Cubic TiNbN2 from first principles

TiNbN2 was modelled from TiNbN2 (P4/mmm; itself made from TiN by substitution) by rearranging the Ti and Nb atoms into a pattern of space group Fd-3m.

We optimised the atoms and lattice with plane-wave PBE in our DFT code, keeping the symmetry. For comparison we relaxed it with the machine-learned potential MACE-MPA-0.

Computing times, on virtual CPUs of a shared Intel Xeon (Granite Rapids) server
Method | k-points | One run
PBE (our DFT code) | 7×7×7 | 41 s on 1 CPU
r2SCAN (VASP) | 7×7×7 | not given
MACE-MPA-0 | n/a | under 1 s on 1 CPU
One run is the wall time to compute the 16-atom cell from scratch, at fixed geometry with those k-points, plus any analysis of its bands, orbitals and charges, which differs between methods.

A machine-learned potential finds that this structure, once disturbed, distorts and gains at least 11 meV per atom. The density of states is a broadened average over interpolated bands, and can be 20% or more from the value at the Fermi level itself. The k-mesh alone can make changes of about 3% in the density of states, so its trend here is hardly resolved.

The crystal is cubic (Fd-3m). Its primitive cell in POSCAR format:
TiNbN2
1.0
3.0664 4.3366 -3.0664
-3.0664 -4.3366 -3.0664
-3.0664 4.3366 3.0664
N Ti Nb
8 4 4
Direct
0.2452 0.9905 0.2357
0.2452 0.5095 0.7548
0.7548 0.0095 0.7643
0.7548 0.4905 0.2452
0.2452 0.9905 0.7548
0.2357 0.4905 0.2452
0.7548 0.0095 0.2452
0.7643 0.5095 0.7548
0 0 0
0 0.5 0.5
0.5 0 0
0 0.5 0
0.5 0 0.5
0.5 0.5 0
0.5 0.5 0.5
0 0 0.5

Property | Method and value
Formation energy (eV/atom) | PBE gives −1.351, MACE-MPA-0 gives −1.382
Volume per atom (Å³) | PBE gives 10.19, MACE-MPA-0 gives 10.19
Bulk modulus (GPa) | PBE gives 293, MACE-MPA-0 gives 288
Density of states within 0.4 eV of E_F (states/eV per atom) | PBE gives 0.44

It has no band gap in PBE, and the states at the Fermi level are mainly Ti d and Nb d.

A sample of this composition has been made, with a cell that fits Fm-3m (Bower et al., 2020).

At 0 K, PBE finds it unstable, with imaginary vibration at the zone centre (down to 130i cm⁻¹).